Crystal record: Cd4ZnO5 (I4/m)

Cd4ZnO5 was modelled from Mg4ZnO5 (I4/m; itself made from MgO by substitution) by replacing Mg by Cd.

PBE: plane-wave DFT (VASP), gave the structure
MACE-MPA-0: machine-learned potential, relaxed for itself
r2SCAN: meta-GGA DFT (GPAW), relaxed for itself

Computing times, on virtual CPUs of a shared server
Method | k-points | One run
PBE (VASP) | 8×8×8 | not given
r2SCAN (GPAW) | 8×8×8 | 9.8 min on 8 CPUs
MACE-MPA-0 | n/a | 1 s on 1 CPU
One run is the wall time to compute the 10-atom cell from scratch, at fixed geometry with those k-points, plus any analysis of its bands, orbitals and charges, which differs between methods.

The density of states is a broadened average over interpolated bands, and can be 20% or more from the value at the Fermi level itself. The orbitals' densities at the program's own Fermi level add up to more than the PBE density of states. Two such values in three are over 10% too low, and some by half.

The crystal is tetragonal (I4/m). Its primitive cell in extended XYZ format, in Å:
10
Lattice="-3.7098 3.7098 2.3635 3.7098 -3.7098 2.3635 3.7098 3.7098 -2.3635" pbc="T T T"
O 1.621 3.063 2.364
O 0.647 5.33 0
O 0 0 2.364
O 3.063 -1.621 2.364
O 2.089 0.647 0
Cd 4.444 1.504 0
Cd -0.734 2.206 2.364
Cd 2.206 0.734 2.364
Cd 1.504 2.976 0
Zn 0 0 0

Band gap (eV): PBE gives 0.00, r2SCAN gives 0.18
Formation energy (eV/atom): PBE gives −1.046, MACE-MPA-0 gives −1.185
Volume per atom (Å³): PBE gives 13.01, MACE-MPA-0 gives 12.91, r2SCAN gives 12.39
Bulk modulus (GPa): MACE-MPA-0 gives 129
Density of states at E_F (states/eV per atom): PBE gives 0.04

It has no band gap in PBE, and the states at the Fermi level are mainly O p.

The measured optical gap is 2.52 eV (Sui et al., 2015; on samples of about this composition whose sites are disordered; an optical onset is not the band gap), while PBE gives 0.00 eV.

At 0 K, MACE-MPA-0 finds it unstable, with imaginary vibration at the zone centre (down to 74i cm⁻¹).